Crystal record: Ga4Sn2TeS (I-4)

Ga4Sn2TeS was modelled from Ga2SnTe (I-42d) by replacing 50% of the Te by S in an ordered pattern.

Our DFT code relaxed the cell in HSE06, with our DFT code's soft PAW datasets, plane waves to 420 eV, Gaussian smearing of 0.02 eV. That geometry also served for G0W0@HSE06 (VASP). A copy was also relaxed with r2SCAN (our DFT code) and r2SCAN+SOC (our DFT code).

Computing times, on virtual CPUs of a shared AMD EPYC server
Method | k-points | One run
HSE06 (our DFT code) | 5×5×5 | 91 s on 4 CPUs
r2SCAN (our DFT code) | 5×5×5 | 74 s on 1 CPU
r2SCAN+SOC (our DFT code) | 5×5×5 | 64 s on 2 CPUs
TM (VASP) | 5×5×5 | not given
HSEsol+SOC (our DFT code) | 3×3×3 | 4.6 min on 4 CPUs
G0W0@HSE06 (VASP) | 3×3×3 | not given
evGW@r2SCAN (VASP) | 3×3×3 | not given
One run is the wall time to compute the 8-atom cell from scratch, at fixed geometry with those k-points, plus any analysis of its bands, orbitals and charges, which differs between methods. Semilocal runs correct the energies, forces and stresses of HSEsol+SOC (our DFT code) for a coarse k-mesh, and a single run's time leaves them out.

The G0W0@HSE06 gap is rough, as its basis and k-mesh aren't fully converged. The formation energy's elemental references include the S8 molecule.

The crystal is tetragonal (I-4). Its primitive cell in fractional coordinates:
a, b, c = 7.42, 7.42, 7.42 Å; α, β, γ = 132.08°, 132.08°, 70.1°
Ga 0.6159 0.6383 0.5189
Ga 0.3617 0.8806 0.9776
Ga 0.1194 0.097 0.4811
Ga 0.903 0.3841 0.0224
Sn 0.75 0.25 0.5
Sn 0 0 0
S 0.25 0.75 0.5
Te 0.5 0.5 0

Band gap (eV): HSE06 gives 0.53, G0W0@HSE06 gives 0.79, r2SCAN gives 0.26, r2SCAN+SOC gives 0.19
Formation energy (eV/atom): HSE06 gives −0.220, r2SCAN gives −0.224, r2SCAN+SOC gives −0.222
Volume per atom (Å³): HSE06 gives 27.57, r2SCAN gives 27.40, r2SCAN+SOC gives 27.39

evGW@r2SCAN tends to overestimate gaps. The self-consistent evGW@r2SCAN in the program VASP gives a band gap of 0.73 eV.

At 0 K, HSE06 finds no imaginary vibration at the zone centre. Its HSE06 energy of mixing from Ga2SnTe and Ga2SnS in the I-42d structure is +13 meV/atom.